Computed properties of Cd2SeSO8 (C2/m)

This crystal was modelled from CdSO4 (Cmcm) by making a 2 + 2 superlattice of S and Se (001) planes (on the ordered crystal's own axes).

How was it computed?
We optimised the atoms and lattice with plane-wave PBE in VASP, keeping the symmetry. We then ran the hybrid PBE0@PBE (GPAW) on the result. For comparison we relaxed it with the machine-learned potential MACE-MPA-0.

Computing times, on virtual CPUs of a shared server
Method | k-points | One run
PBE (VASP) | 5×5×2 | not given
PBE0@PBE (GPAW) | 3×3×1 | 3.2 min on 8 CPUs
MACE-MPA-0 | n/a | under 1 s on 1 CPU
One run is the wall time to compute the 24-atom cell from scratch, at fixed geometry with those k-points, plus any analysis of its bands, orbitals and charges, which differs between methods.

The PBE0@PBE k-mesh misses a band edge, which was reached by a step of 0.08 eV along the PBE bands. The formation energy's elemental references include the S8 molecule.

Where are the atoms?
data_Cd2SeSO8
_symmetry_space_group_name_H-M 'C2/m'
_symmetry_Int_Tables_number 12
_cell_length_a 8.526
_cell_length_b 5.559
_cell_length_c 14.712
_cell_angle_alpha 90
_cell_angle_beta 90.03
_cell_angle_gamma 90
loop_
_atom_site_label
_atom_site_fract_x
_atom_site_fract_y
_atom_site_fract_z
O1 0.0435 0.2789 0.1214
O2 0.0237 0.2536 0.6285
O3 0.7414 0 0.206
O4 0.26 0 0.2747
O5 0.2611 0 0.469
O6 0.7425 0 0.0377
Se1 0.3591 0 0.3716
S1 0.648 0 0.1216
Cd1 0 0 0
Cd2 0 0 0.5
Cd3 0.0005 0 0.7565

What is known of its stability?
At 0 K, MACE-MPA-0 finds no imaginary vibration at the zone centre.

What does the calculation predict?
Method | Band gap (eV) | Formation energy (eV/atom) | Volume per atom (Å³) | Bulk modulus (GPa)
PBE | 1.98 | −1.111 | 14.53 | n/a
PBE0@PBE | 4.55 | n/a | n/a | n/a
MACE-MPA-0 | n/a | −1.286 | 14.61 | 51

In PBE the gap is indirect; the valence edge is mainly O p.